Relaxed structures: KAuCl4

In KAuCl4, one Au atom in 4 (site 1 of 2) was replaced by Mg, Co or Ge. All runs used one cell of 24 atoms, in which the atoms and the lattice relaxed.

KAuCl4 (P21/c), relaxed in PBEsol (our DFT code):
{"group": "P2_1/c", "cell": {"a": 8.797, "b": 6.346, "c": 12.116, "beta": 96.06}, "sites": [["Au", "2c", 0, 0, 0.5], ["Au", "2d", 0.5, 0, 0.5], ["Cl", "4e", 0.0911, 0.5547, 0.1822], ["Cl", "4e", 0.1268, 0.7047, 0.4508], ["Cl", "4e", 0.3257, 0.2496, 0.4333], ["Cl", "4e", 0.4974, 0.6443, 0.8268], ["K", "4e", 0.2109, 0.0553, 0.1834]]}

KAuCl4 (P21/c), relaxed in MS0 (VASP):
{"group": "P2_1/c", "cell": {"a": 8.905, "b": 6.428, "c": 12.323, "beta": 96.66}, "sites": [["Au", "2c", 0, 0, 0.5], ["Au", "2d", 0.5, 0, 0.5], ["Cl", "4e", 0.0902, 0.5522, 0.1797], ["Cl", "4e", 0.1234, 0.707, 0.4532], ["Cl", "4e", 0.3337, 0.2479, 0.9313], ["Cl", "4e", 0.4947, 0.6474, 0.8307], ["K", "4e", 0.2125, 0.0548, 0.1837]]}

Mg substituting for Au (site 1 of 2) in KAuCl4 (P21/c), 1 in 4, spin-polarized, relaxed in PBEsol (our DFT code):
24
Lattice="-0.0638 -6.29 -0.019 -8.5497 -0.0894 -0.1062 1.1943 -0.0197 -12.4661" pbc="T T T"
K 0.9 -5.001 -12.479
K -2.677 -1.913 -11.053
Cl -1.745 -5.053 -10.797
Cl -5.537 -3.421 -10.428
Cl -7.232 -5.917 -9.307
Cl -0.232 -2.437 -9.137
Au -5.359 -4.795 -8.604
Mg -1.084 -4.75 -8.551
Cl -3.485 -3.673 -7.901
Cl -1.871 -0.773 -7.946
Cl -5.18 -6.169 -6.78
Cl -0.422 -4.448 -6.305
K -7.977 -1.387 -6.137
K -3.067 -4.5 -4.623
Cl -2.212 -1.347 -4.518
Cl -5.637 -2.576 -4.432
Cl -7.35 -6.325 -3.28
Cl -0.424 -3.46 -2.825
Au -5.924 -1.64 -2.361
Au -1.649 -1.595 -2.308
Cl -2.937 -6.021 -1.811
Cl -4.561 -3.245 -1.463
Cl -6.211 -0.704 -0.291
Cl -1.086 -1.844 -0.098

Mg substituting for Au (site 1 of 2) in KAuCl4 (P21/c), 1 in 4, spin-polarized, relaxed in r2SCAN (our DFT code):
24
Lattice="-0.0536 -6.3643 0.0216 -8.5694 -0.0757 -0.1068 1.1958 0.0589 -12.507" pbc="T T T"
K -2.671 -1.844 -11.07
Cl -1.767 -5.02 -10.793
Cl -5.497 -3.396 -10.433
Cl -7.243 -5.894 -9.352
Cl -0.211 -2.418 -9.114
Au -5.364 -4.787 -8.602
Mg -1.079 -4.749 -8.549
Cl -1.894 -0.717 -8.005
Cl -3.485 -3.681 -7.852
Cl -5.231 -6.179 -6.771
Cl -0.392 -4.479 -6.304
K 0.566 -1.291 -6.049
K -3.091 -4.549 -4.602
Cl -2.242 -1.356 -4.522
Cl -5.691 -2.634 -4.423
Cl -7.317 -6.364 -3.264
Cl -0.436 -3.476 -2.825
Au -5.935 -1.635 -2.359
Au -1.65 -1.597 -2.306
Cl -2.919 -6.081 -1.765
Cl -4.607 -3.27 -1.433
Cl -6.179 -0.636 -0.295
Cl -1.059 -1.838 -0.089
K -0.263 -5.009 0.012

Mg substituting for Au (site 1 of 2) in KAuCl4 (P21/c), 1 in 4, spin-polarized, relaxed in HSE06 (our DFT code):
24
Lattice="-0.0568 -6.4143 -0.0063 -8.8337 -0.0789 -0.0103 1.3783 0.0033 -12.8598" pbc="T T T"
K 1.086 -5.074 -12.799
K -2.618 -1.931 -11.414
Cl -1.609 -5.124 -11.048
Cl -5.492 -3.592 -10.696
Cl -7.352 -5.922 -9.468
Cl -0.193 -2.462 -9.354
Au -5.431 -4.865 -8.795
Mg -1.014 -4.826 -8.79
Cl -1.778 -0.775 -8.219
Cl -3.51 -3.808 -8.121
Cl -5.37 -6.138 -6.893
Cl -0.42 -4.528 -6.531
K 0.646 -1.306 -6.159
K -3.114 -4.578 -4.78
Cl -2.209 -1.37 -4.572
Cl -5.797 -2.625 -4.42
Cl -7.483 -6.464 -3.295
Cl -0.488 -3.509 -2.855
Au -6.092 -1.66 -2.362
Au -1.675 -1.62 -2.357
Cl -2.919 -6.145 -1.864
Cl -4.757 -3.27 -1.435
Cl -6.386 -0.694 -0.303
Cl -1.141 -1.87 -0.141

Co substituting for Au (site 1 of 2) in KAuCl4 (P21/c), 1 in 4, spin-polarized, relaxed in PBEsol (our DFT code):
24
Lattice="0.0519 -6.3461 0.0725 -8.5888 0.0699 -0.1122 1.1986 0.1236 -12.0205" pbc="T T T"
K -2.615 -1.832 -10.399
Cl -1.578 -4.988 -10.252
Cl -5.445 -3.363 -10.134
Cl -7.267 -5.784 -8.875
Cl -0.078 -2.766 -8.706
Co -0.762 -4.766 -8.222
Au -5.412 -4.571 -8.189
Cl -1.939 -0.17 -7.686
Cl -3.611 -3.339 -7.505
Cl -5.319 -5.832 -6.281
Cl -0.251 -4.389 -6.111
K 0.525 -1.238 -5.897
K -3.095 -4.433 -4.467
Cl -2.242 -1.232 -4.424
Cl -5.689 -2.398 -4.296
Cl -7.237 -6.204 -2.965
Cl -0.46 -3.405 -2.799
Au -5.93 -1.504 -2.203
Au -1.663 -1.541 -2.225
Cl -2.802 -6.011 -1.599
Cl -4.58 -3.157 -1.373
Cl -6.16 -0.605 -0.108
K -0.091 -5.008 -0.013
Cl -1.078 -1.852 -0.027

Co substituting for Au (site 1 of 2) in KAuCl4 (P21/c), 1 in 4, spin-polarized, relaxed in r2SCAN (our DFT code):
24
Lattice="0.044 -6.4515 0.0698 -8.5771 0.0606 -0.1 1.2153 0.1213 -12.1031" pbc="T T T"
K -2.593 -1.808 -10.477
Cl -1.664 -5.028 -10.311
Cl -5.299 -3.545 -10.256
Cl -7.09 -5.997 -8.985
Cl -0.027 -2.852 -8.781
Au -5.314 -4.7 -8.267
Co -0.966 -4.755 -8.23
Cl -2.014 -0.168 -7.732
Cl -3.551 -3.397 -7.545
Cl -5.313 -5.866 -6.283
Cl -0.32 -4.455 -6.136
K 0.533 -1.234 -6.017
K -3.132 -4.497 -4.409
Cl -2.241 -1.269 -4.416
Cl -5.738 -2.508 -4.329
Cl -7.224 -6.329 -3.036
Cl -0.462 -3.466 -2.772
Au -1.642 -1.572 -2.21
Au -5.926 -1.542 -2.245
Cl -2.776 -6.129 -1.581
Cl -4.586 -3.208 -1.384
Cl -6.111 -0.575 -0.161
K -0.093 -5.103 0.045
Cl -1.041 -1.876 -0.004

Co substituting for Au (site 1 of 2) in KAuCl4 (P21/c), 1 in 4, spin-polarized, relaxed in HSE06 (our DFT code):
24
Lattice="0.0381 -6.6401 0.0623 -8.813 0.0533 -0.0401 1.3347 0.1105 -12.3052" pbc="T T T"
K -2.587 -1.921 -10.636
Cl -1.554 -5.17 -10.464
Cl -5.403 -3.727 -10.355
Cl -7.219 -6.124 -9.054
Cl -0.017 -2.965 -8.875
Co -0.881 -4.918 -8.376
Au -5.44 -4.84 -8.357
Cl -1.918 -0.156 -7.903
Cl -3.686 -3.547 -7.654
Cl -5.447 -5.974 -6.37
Cl -0.328 -4.607 -6.261
K 0.59 -1.265 -6.089
K -3.198 -4.623 -4.511
Cl -2.24 -1.329 -4.452
Cl -5.877 -2.536 -4.301
Cl -7.428 0.048 -3.066
Cl -0.563 -3.552 -2.785
Au -6.074 -1.597 -2.221
Au -1.678 -1.625 -2.25
Cl -2.751 -6.337 -1.655
Cl -4.724 -3.244 -1.379
Cl -6.264 -0.656 -0.141
K -0.08 -5.284 0.041
Cl -1.111 -1.922 -0.049

Ge substituting for Au (site 1 of 2) in KAuCl4 (P21/c), 1 in 4, spin-polarized, relaxed in PBEsol (our DFT code):
24
Lattice="0.0685 -6.4901 0.1239 -8.5142 0.0972 -0.1023 1.1912 0.2082 -12.116" pbc="T T T"
K -2.626 -1.771 -10.551
Cl -1.676 -5.007 -10.354
Cl -5.235 -3.501 -10.26
Cl -7.45 -5.794 -8.843
Cl -0.007 -2.757 -8.8
Au -5.236 -4.656 -8.255
Ge -0.979 -4.704 -8.204
Cl -3.022 -3.517 -7.667
Cl -2.019 -0.162 -7.732
Cl -5.237 -5.811 -6.25
Cl -0.281 -4.402 -6.054
K 0.6 -1.148 -5.981
K -3.153 -4.502 -4.353
Cl -2.192 -1.277 -4.408
Cl -5.723 -2.508 -4.319
Cl -7.138 -6.347 -2.978
Cl -0.473 -3.48 -2.736
Au -5.866 -1.515 -2.259
Au -1.609 -1.563 -2.208
Cl -2.676 -6.137 -1.556
Cl -4.525 -3.173 -1.416
Cl -6.009 -0.522 -0.199
Cl -1.025 -1.85 -0.008
K 0.004 -5.115 0.061

Ge substituting for Au (site 1 of 2) in KAuCl4 (P21/c), 1 in 4, spin-polarized, relaxed in r2SCAN (our DFT code):
24
Lattice="0.0524 -6.5385 0.1453 -8.54 0.0768 -0.1006 1.1989 0.2517 -12.1714" pbc="T T T"
K -2.641 -1.748 -10.573
Cl -1.731 -4.991 -10.365
Cl -5.268 -3.463 -10.263
Cl -7.502 -5.842 -8.912
Cl -0.012 -2.776 -8.82
Au -5.261 -4.677 -8.276
Ge -0.991 -4.715 -8.225
Cl -2.023 -0.116 -7.775
Cl -3.02 -3.512 -7.639
Cl -5.254 -5.891 -6.289
Cl -0.251 -4.44 -6.086
K 0.607 -1.144 -6.023
K -3.163 -4.551 -4.369
Cl -2.201 -1.296 -4.427
Cl -5.748 -2.543 -4.331
Cl -7.168 -6.398 -2.975
Cl -0.477 -3.502 -2.729
Au -5.887 -1.534 -2.263
Au -1.617 -1.572 -2.212
Cl -2.705 -6.181 -1.551
Cl -4.553 -3.207 -1.405
Cl -6.026 -0.525 -0.194
Cl -1.033 -1.848 0.002
K -0.018 -5.131 0.09

Ge substituting for Au (site 1 of 2) in KAuCl4 (P21/c), 1 in 4, spin-polarized, relaxed in MS0 (VASP):
24
Lattice="0.0613 -6.5625 0.1433 -8.6281 0.0882 -0.0837 1.2359 0.246 -12.252" pbc="T T T"
K -2.657 -1.768 -10.648
Cl -1.69 -5.021 -10.427
Cl -5.306 -3.492 -10.293
Cl -7.555 -5.831 -8.924
Cl -0.012 -2.788 -8.867
Au -5.292 -4.691 -8.32
Ge -0.978 -4.735 -8.278
Cl -2.006 -0.119 -7.833
Cl -3.03 -3.551 -7.716
Cl -5.279 -5.89 -6.347
Cl -0.267 -4.449 -6.129
K -7.99 -1.051 -6.136
K -3.201 -4.559 -4.392
Cl -2.187 -1.288 -4.427
Cl -5.789 -2.524 -4.326
Cl -7.155 -6.4 -2.988
Cl -0.51 -3.505 -2.741
Au -5.941 -1.532 -2.266
Au -1.627 -1.577 -2.224
Cl -2.682 -6.211 -1.564
Cl -4.665 -3.227 -1.4
Cl -6.093 -0.541 -0.205
Cl -1.067 -1.865 -0.02
K 0.009 -5.156 0.087

Ge substituting for Au (site 1 of 2) in KAuCl4 (P21/c), 1 in 4, spin-polarized, relaxed in HSE06 (our DFT code):
24
Lattice="0.0718 -6.7477 0.1372 -8.6749 0.1049 -0.0476 1.295 0.2367 -12.3875" pbc="T T T"
K -2.625 -1.884 -10.753
Cl -1.615 -5.134 -10.518
Cl -5.292 -3.624 -10.382
Cl -7.555 -5.924 -8.966
Cl -0.001 -2.905 -8.902
Ge -0.94 -4.876 -8.367
Au -5.278 -4.824 -8.391
Cl -1.951 -0.1 -7.97
Cl -3.001 -3.724 -7.816
Cl -5.263 -6.023 -6.401
Cl -0.265 -4.619 -6.216
K -8.002 -1.016 -6.167
Cl -2.163 -1.343 -4.454
K -3.21 -4.666 -4.436
Cl -5.822 -2.546 -4.334
Cl -7.257 0.122 -3.11
Cl -0.562 -3.588 -2.733
Au -5.961 -1.568 -2.266
Au -1.624 -1.621 -2.242
Cl -2.614 -6.401 -1.614
Cl -4.665 -3.259 -1.422
Cl -6.1 -0.591 -0.198
Cl -1.084 -1.899 -0.031
K 0.034 -5.323 0.089
